Monoclinic Zn2HgO3 from first principles

This crystal was modelled from HgO (P3221) by replacing 66.7% of the Hg by Mg in an ordered pattern, then replacing Mg by Zn.

We optimised the atoms and lattice with plane-wave r2SCAN in VASP, keeping the symmetry. For comparison we relaxed it with PBEsol (VASP) and the machine-learned potential MACE-MPA-0.

Computing times, on virtual CPUs of a shared Intel Xeon server
Method | k-points | One run
r2SCAN (VASP) | 10×6×10 | not given
r2SCAN (GPAW) | 10×6×10 | 55 min on 8 CPUs
PBEsol (VASP) | 10×6×10 | not given
TM (VASP) | 10×6×10 | not given
MACE-MPA-0 | n/a | under 1 s on 1 CPU
One run is the wall time to compute the 12-atom cell from scratch, at fixed geometry with those k-points, plus any analysis of its bands, orbitals and charges, which differs between methods.

A machine-learned potential finds that this structure, once disturbed, distorts and gains at least 80 meV per atom. The density of states is a broadened average over interpolated bands, and can be 20% or more from the value at the Fermi level itself.

The crystal is monoclinic, C2/m (No. 12), with a = 16.052 Å, b = 3.063 Å, c = 6.000 Å, β = 108.8°. Its sites are O 4i (0.8343, 0, 0.154), 4i (0.6766, 0, 0.265), 2a (0, 0, 0), 2d (0, 1/2, 1/2); Zn 4i (0.4196, 0, 0.082), 4i (0.2483, 0, 0.204); Hg 4i (0.0962, 0, 0.422).

Property | r2SCAN | PBEsol | MACE-MPA-0
Formation energy (eV/atom) | −1.012 | −0.903 | −0.945
Volume per atom (Å³) | 11.64 | 11.52 | 12.47
Density of states within 0.4 eV of E_F (states/eV per atom) | 0.15 | 0.18 | n/a

It has no band gap in r2SCAN, and the states at the Fermi level are mainly O p and Hg d.

At 0 K, MACE-MPA-0 finds it unstable, with imaginary vibration at the zone centre (down to 188i cm⁻¹).